Relaxed structures: La2Al3Pb

In La2Al3Pb, every Pb atom was replaced by In or Sn. Each began in the structure of La2Al3Pb, and the atoms and the lattice relaxed within its symmetry.

La2Al3Sn (Pmm2), relaxed in PBEsol:
{"group": "Pmm2", "cell": {"a": 4.329, "b": 4.491, "c": 7.782}, "sites": [["Al", "1c", 0.5, 0, 0.1555], ["Al", "1c", 0.5, 0, 0.8298], ["Al", "1d", 0.5, 0.5, 0.6774], ["La", "1a", 0, 0, 0.5024], ["La", "1b", 0, 0.5, 0.9985], ["Sn", "1d", 0.5, 0.5, 0.3365]]}
